Relaxed structures: AlN

In AlN, a fraction x of the Al atoms was replaced by Ga. Every composition used one cell of 16 atoms with 8 of these sites, and the atoms and the lattice relaxed.

Al3GaN4 (P63mc), relaxed in r2SCAN:
{"group": "P6_3mc", "cell": {"a": 6.247, "c": 5.04}, "sites": [["Al", "6c", 0.166, 0.3321, 0.4975], ["Ga", "2b", "1/3", "2/3", 0.9969], ["N", "2b", "1/3", "2/3", 0.607], ["N", "6c", 0.1632, 0.3264, 0.1212]]}

AlGaN2 (Pmc21), relaxed in r2SCAN:
{"group": "Pmc2_1", "cell": {"a": 3.145, "b": 5.438, "c": 5.093}, "sites": [["Al", "2a", 0, 0.3342, 0.9969], ["Ga", "2b", 0.5, 0.1683, 0.4964], ["N", "2a", 0, 0.3404, 0.6252], ["N", "2b", 0.5, 0.1734, 0.1114]]}

AlGa7N8 (P3m1), relaxed in r2SCAN:
{"group": "P3m1", "cell": {"a": 6.346, "c": 5.161}, "sites": [["Al", "1b", "1/3", "2/3", 0.4967], ["Ga", "1a", 0, 0, 0.9959], ["Ga", "3d", 0.0017, 0.5009, 0.9958], ["Ga", "3d", 0.3339, 0.167, 0.4962], ["N", "1a", 0, 0, 0.6186], ["N", "1b", "1/3", "2/3", 0.1293], ["N", "3d", 0.0073, 0.5036, 0.6165], ["N", "3d", 0.3339, 0.1669, 0.118]]}
